Computed properties of In2Ga2AlSb5 (R3m)

This crystal was derived from In2Ga2AlP5 (R3m; itself made from GaP by substitution) by replacing P by Sb.

We optimised the atoms and lattice with plane-wave PBEsol in VASP, keeping the symmetry. We then ran the hybrid HSE06 (VASP) on the result. For comparison we relaxed it with the machine-learned potential PET-OMat-S.

Computing times, on virtual CPUs of a shared server
Method | k-points | One run
PBEsol (VASP) | 6×6×1 | 3.9 min on 1 CPU
TPSS (VASP) | 6×6×1 | 4.9 min on 2 CPUs
HSE06 (VASP) | 4×4×1 | 6 min on 8 CPUs
PET-OMat-S | n/a | under 1 s on 1 CPU
One run is the wall time to compute the 10-atom cell from scratch, at fixed geometry with those k-points, plus any analysis of its bands, orbitals and charges, which differs between methods.

Method | Band gap (eV) | Formation energy (eV/atom) | Volume per atom (Å³) | Bulk modulus (GPa)
PBEsol | 0.00 | −0.076 | 31.17 | n/a
HSE06 | 0.39 | n/a | n/a | n/a
PET-OMat-S | n/a | −0.111 | 32.68 | 42

It has no band gap in PBEsol.

At 0 K, PET-OMat-S finds no imaginary vibration in a supercell of 40 atoms.

{"space_group": "R3m (No. 160, hexagonal axes)", "abc_angstrom": [4.455, 4.455, 54.41], "angles": [90, 90, 120], "sites": [["Al", "3a", 0, 0, 0.3988], ["Sb", "3a", 0, 0, 0.9528], ["Sb", "3a", 0, 0, 0.5486], ["Sb", "3a", 0, 0, 0.1516], ["Sb", "3a", 0, 0, 0.7474], ["Sb", "3a", 0, 0, 0.3497], ["Ga", "3a", 0, 0, 0.0014], ["Ga", "3a", 0, 0, 0.2003], ["In", "3a", 0, 0, 0.6003], ["In", "3a", 0, 0, 0.7992]]}

Al has 4 Sb at 2.67 to 2.70 Å; In has 4 Sb at 2.78 to 2.82 Å; Ga has 4 Sb at 2.64 to 2.70 Å.